Relaxed structures: HfSn3S8

Superlattices of HfSn3S8 and HfSn3Se8 were built with (0001) interfaces. Each has n planes of S and then n of Se, and n was varied. Indices refer to the conventional cell of the ordered crystal (R-3m). On the cubic axes of the simpler crystal in which Sn and Hf aren't told apart, (0001) is of the type {111}. Each stands free: its atoms and lattice relaxed, so the two kinds of layer share one in-plane lattice. The two pure crystals are given unstrained, in the same structure.

HfSn3Se4S4 (R3m), 1 + 1 superlattice, relaxed in PBEsol (VASP):
{"group": "R3m", "cell": {"a": 7.507, "c": 18.123}, "sites": [["Hf", "3a", 0, 0, 0.0031], ["S", "3a", 0, 0, 0.7526], ["S", "9b", 0.0129, 0.5065, 0.748], ["Se", "3a", 0, 0, 0.2521], ["Se", "9b", 0.0086, 0.5043, 0.2511], ["Sn", "9b", 0.0004, 0.5002, 0.4982]]}

HfSn3Se4S4 (R-3m), 2 + 2 superlattice, relaxed in PBEsol (VASP):
{"group": "R-3m", "cell": {"a": 7.499, "c": 36.289}, "sites": [["Hf", "3a", 0, 0, 0], ["Hf", "3b", 0, 0, 0.5], ["S", "6c", 0, 0, 0.3758], ["S", "18h", 0.012, 0.506, 0.6264], ["Se", "6c", 0, 0, 0.1255], ["Se", "18h", 0.0078, 0.5039, 0.8748], ["Sn", "18h", 0.001, 0.5005, 0.748]]}
